Sc2Ru3Ir (R-3m)

This crystal was modelled from Sc2Fe3Ir (R-3m) by replacing Fe by Ru.

How was it computed?
Our DFT code relaxed the cell in PBEsol, with our DFT code's soft PAW datasets, plane waves to 420 eV, Gaussian smearing of 0.1 eV. A copy was also relaxed with the hybrid HSE06 (our DFT code) and the machine-learned potential SevenNet-l3i5.

Computing times, on virtual CPUs of a shared AMD EPYC server
Method | k-points | One run
PBEsol (our DFT code) | 9×9×9 | 30 s on 1 CPU
mBEEF (VASP) | 9×9×9 | not given
r2SCAN (our DFT code) | 9×9×9 | 29 s on 1 CPU
HSE06 (our DFT code) | 7×7×7 | 38 s on 4 CPUs
SevenNet-l3i5 | n/a | under 1 s on 1 CPU
PBEsol+DMFT (w2dynamics) | 10×10×10 | not given
One run is the wall time to compute the 6-atom cell from scratch, at fixed geometry with those k-points, plus any analysis of its bands, orbitals and charges, which differs between methods. DMFT's k-points and times are for primitive cells, which can have fewer atoms, and one run covers its bands and all the iterations of its loop.

HSE06 tends to make a metal's bands too wide and its moments too large, so a GGA is often nearer to measurement. The density of states is a broadened average over interpolated bands, and can be 20% or more from the value at the Fermi level itself.

What does the calculation predict?
Formation energy (eV/atom): PBEsol gives −0.438, HSE06 gives −0.531, SevenNet-l3i5 gives −0.478
Volume per atom (Å³): PBEsol gives 15.98, HSE06 gives 16.07, SevenNet-l3i5 gives 16.62
Bulk modulus (GPa): PBEsol gives 216, HSE06 gives 218, SevenNet-l3i5 gives 191
Density of states at E_F (states/eV per atom): PBEsol gives 0.88, HSE06 gives 0.56
Shear modulus (GPa): PBEsol gives 68, HSE06 gives 65, SevenNet-l3i5 gives 41
Debye temperature from elasticity (K): PBEsol gives 344, HSE06 gives 336, SevenNet-l3i5 gives 270

It has no band gap in PBEsol, and the states at the Fermi level are mainly Ru d. It has none in HSE06 either. Dynamical mean-field theory (PBEsol+DMFT in w2dynamics; U = 4.7 eV and J = 0.62 eV on Ru d) describes the paramagnet at 600 K. Such results depend on U and J. The paramagnet is a Fermi liquid. It has a mass enhancement of 1.2 and no large unscreened d moment.

What is known of its stability?
At 0 K, PBEsol finds no imaginary vibration at the zone centre, though HSE06 finds it unstable, with imaginary vibration at the zone centre (down to 35i cm⁻¹).

Where are the atoms?
The crystal is trigonal (R-3m). Its primitive cell in extended XYZ format, in Å:
6
Lattice="2.5378 1.4652 4.2967 -2.5378 1.4652 4.2967 0 -2.9304 4.2967" pbc="T T T"
Sc 0 0 4.856
Sc 0 0 8.034
Ru 0 -1.465 2.148
Ru 1.269 0.733 2.148
Ru -1.269 0.733 2.148
Ir 0 0 0